Computed properties of K2SrCr2O8 (R-3m)

The starting structure is a calculated one from the Materials Cloud three-dimensional crystals database, as copied in the data set Massive Atomic Diversity.

Our DFT code relaxed the cell in HSE06, with our DFT code's soft PAW datasets, plane waves to 420 eV, Gaussian smearing of 0.02 eV. A copy was also relaxed with r2SCAN (our DFT code).

Computing times, on virtual CPUs of a shared AMD EPYC server
Method | k-points | One run
HSE06 (our DFT code) | 6×6×6 | 78 s on 6 CPUs
HSE06 (VASP) | 3×3×3 | not given
r2SCAN (our DFT code) | 6×6×6 | 55 s on 1 CPU
revTPSS (VASP) | 6×6×6 | not given
MN12-SX (VASP) | 3×3×3 | not given
One run is the wall time to compute the 13-atom cell from scratch, at fixed geometry with those k-points, plus any analysis of its bands, orbitals and charges, which differs between methods. Semilocal runs correct the energies, forces and stresses of HSE06 (VASP) for a coarse k-mesh, and a single run's time leaves them out.

The properties listed below are for a state with no moment on Cr.

The crystal is trigonal (R-3m). Its primitive cell in POSCAR format:
K2SrCr2O8
1.0
2.8511 4.9382 0
-2.8511 4.9382 0
0 -3.2922 7.0376
O K Cr Sr
8 2 2 1
Direct
0.3239 0.3239 0.9718
0.6761 0.6761 0.0282
0.7315 0.262 0.7251
0.2685 0.738 0.2749
0.7315 0.7315 0.7251
0.2685 0.2685 0.2749
0.262 0.7315 0.7251
0.738 0.2685 0.2749
0.1986 0.1986 0.5957
0.8014 0.8014 0.4043
0.4001 0.4001 0.2002
0.5999 0.5999 0.7998
0 0 0

At 0 K, PBEsol in our DFT code finds it unstable, with imaginary vibration at the zone centre (down to 59i cm⁻¹).

Property | HSE06 | r2SCAN
Band gap (eV) | 4.45 | 3.14
Formation energy (eV/atom) | −2.023 | −2.346
Volume per atom (Å³) | 15.24 | 14.88
Harmonic-mean electron mass (m_e) | 2.677 | 3.040

In HSE06 the gap is indirect; the valence edge is mainly O p.

The measured lattice constant a is 5.6782 Å at 298 K (Morris et al., 1978), while HSE06 gives 5.702 Å. The measured lattice constant c is 21.027 Å at 298 K (Morris et al., 1978), while HSE06 gives 21.113 Å. The measured volume per atom is 15.05 Å³ at 298 K (Morris et al., 1978), while HSE06 gives 15.24 Å³.